Computed properties of Cd3ZnS2TeSe (Pm)

Cd3ZnS2TeSe was built from Cd3HgS2Se2 (Pm; itself made from CdS by substitution) by replacing Hg by Zn, then making a 1 + 1 superlattice of Se and Te (001) planes (on the ordered crystal's own axes).

How was it computed?
VASP relaxed the cell in PBE, with PBE PAW potentials (S, Zn, Se, Cd, Te), a 450 eV cutoff, Gaussian smearing of 0.02 eV. That geometry also served for the hybrid HSE06 (VASP). A copy was also relaxed with the machine-learned potential PET-MAD-S 1.6.

Computing times, on virtual CPUs of a shared server
Method | k-points | One run
PBE (VASP) | 6×4×4 | not given
r2SCAN (GPAW) | 6×4×4 | 8.3 min on 8 CPUs
HSE06 (VASP) | 4×2×2 | not given
PET-MAD-S 1.6 | n/a | under 1 s on 1 CPU
One run is the wall time to compute the 8-atom cell from scratch, at fixed geometry with those k-points, plus any analysis of its bands, orbitals and charges, which differs between methods.

Spin-orbit coupling is left out of the properties listed below, though the crystal holds Te. The formation energy's elemental references include the S8 molecule.

Where are the atoms?
{"space_group": "Pm (No. 6)", "abc_angstrom": [7.077, 4.26, 7.369], "angles": [90, 90.02, 90], "sites": [["S", "1b", 0.6175, 0.5, 0.8461], ["S", "1a", 0.6133, 0, 0.3193], ["Te", "1b", 0.1532, 0.5, 0.1691], ["Se", "1a", 0.1223, 0, 0.6669], ["Cd", "1b", 0.9805, 0.5, 0.8301], ["Cd", "1a", 0.5025, 0, 0.6665], ["Cd", "1a", 0.9732, 0, 0.3388], ["Zn", "1b", 0.5295, 0.5, 0.1631]]}

What does the calculation predict?
Method | Band gap (eV) | Formation energy (eV/atom) | Volume per atom (Å³) | Bulk modulus (GPa)
PBE | 0.08 | −0.550 | 27.77 | n/a
HSE06 | 0.96 | n/a | n/a | n/a
PET-MAD-S 1.6 | n/a | −0.716 | 26.90 | 51

The PBE gap is so narrow that the bands may be crossed or inverted.

What is known of its stability?
At 0 K, PET-MAD-S 1.6 finds no imaginary vibration in a supercell of 16 atoms.